Trigonal Na2MnN2 from first principles

Na2MnN2 was derived from Li2MnN2 (P-3m1) by replacing Li by Na.

We optimised the atoms and lattice with plane-wave PBEsol, keeping the symmetry. For comparison we relaxed it with the machine-learned potential SevenNet-l3i5 and r2SCAN.

Computing times, on virtual CPUs of a shared Intel Xeon (Granite Rapids) server
Method | k-points | One run
PBEsol | 14×14×7 | 2.8 min on 1 CPU
r2SCAN | 14×14×7 | 71 s on 2 CPUs
HSE06 | 8×8×4 | 2.5 min on 2 CPUs
SevenNet-l3i5 | n/a | under 1 s on 1 CPU
One run is the wall time to compute the 5-atom cell from scratch, at fixed geometry with those k-points, plus any analysis of its bands, orbitals and charges, which differs between methods.

The cell's proportions changed by 64% as it relaxed. The density of states is a broadened average over interpolated bands, and can be 20% or more from the value at the Fermi level itself. The formation energy's elemental references include antiferromagnetic fcc Mn. Bulk Na2MnN2 was computed with parallel spins. At its relaxed geometry under PBEsol, the lower of two antiparallel starts ends within 15 meV per magnetic atom, so the true order is left open.

data_Na2MnN2
_symmetry_space_group_name_H-M 'P-3m1'
_symmetry_Int_Tables_number 164
_cell_length_a 2.975
_cell_length_b 2.975
_cell_length_c 8.734
_cell_angle_alpha 90
_cell_angle_beta 90
_cell_angle_gamma 120
loop_
_atom_site_label
_atom_site_fract_x
_atom_site_fract_y
_atom_site_fract_z
Na1 0.6667 0.3333 0.2942
N1 0.3333 0.6667 0.1154
Mn1 0 0 0

At 0 K, PBEsol finds it unstable, with imaginary vibration at the zone centre (down to 46i cm⁻¹).

Property | PBEsol | SevenNet-l3i5 | r2SCAN
Formation energy (eV/atom) | −0.087 | −0.074 | −0.196
Spin moment per atom (μB) | 0.48 | n/a | 0.49
Volume per atom (Å³) | 13.38 | 14.31 | 13.94
Bulk modulus (GPa) | n/a | 59 | n/a
Density of states at E_F (states/eV per atom) | 0.37 | n/a | 0.26
Highest phonon at Γ (cm⁻¹) | 581 | 552 | n/a

It has no band gap in PBEsol, and the states at the Fermi level are mainly N p and Mn d.